Crystal record: Ag2InSb (P4/mmm)

The starting structure is that of Ag3In (Pm-3m), with 1/3 of the Ag replaced by Sb in one ordered arrangement.

We optimised the atoms and lattice with plane-wave PBEsol in GPAW, keeping the symmetry. For comparison we relaxed it with the machine-learned potential PET-OMat-S and PBE (VASP).

Computing times, on virtual CPUs of a shared server
Method | k-points | One run
PBEsol (GPAW) | 8×8×8 | 2.9 min on 2 CPUs
PBE (VASP) | 8×8×8 | not given
r2SCAN (VASP) | 8×8×8 | not given
PET-OMat-S | n/a | under 1 s on 1 CPU
One run is the wall time to compute the 4-atom cell from scratch, at fixed geometry with those k-points, plus any analysis of its bands, orbitals and charges, which differs between methods.

A machine-learned potential finds that this structure, once disturbed, distorts and gains at least 21 meV per atom. The density of states is a broadened average over interpolated bands, and can be 20% or more from the value at the Fermi level itself. The Fermi velocity is from interpolated bands, which at times puts it 10 to 20% too low.

The crystal is tetragonal (P4/mmm). Its primitive cell in POSCAR format:
Ag2InSb
1.0
4.4365 0 0
0 4.4365 0
0 0 4.2136
Ag In Sb
2 1 1
Direct
0.5 0 0.5
0 0.5 0.5
0 0 0
0.5 0.5 0

At 0 K, PET-OMat-S finds a vibration that is very soft or unstable. In PBEsol it is unstable against its elements.

Formation energy (eV/atom): PBEsol gives 0.076, PET-OMat-S gives 0.068
Volume per atom (Å³): PBEsol gives 20.73, PET-OMat-S gives 22.19, PBE gives 22.15
Bulk modulus (GPa): PET-OMat-S gives 58
Density of states at E_F (states/eV per atom): PBEsol gives 0.36, PBE gives 0.38
Mean Fermi velocity (10⁵ m/s): PBEsol gives 9.5, PBE gives 9.2

It has no band gap in PBEsol.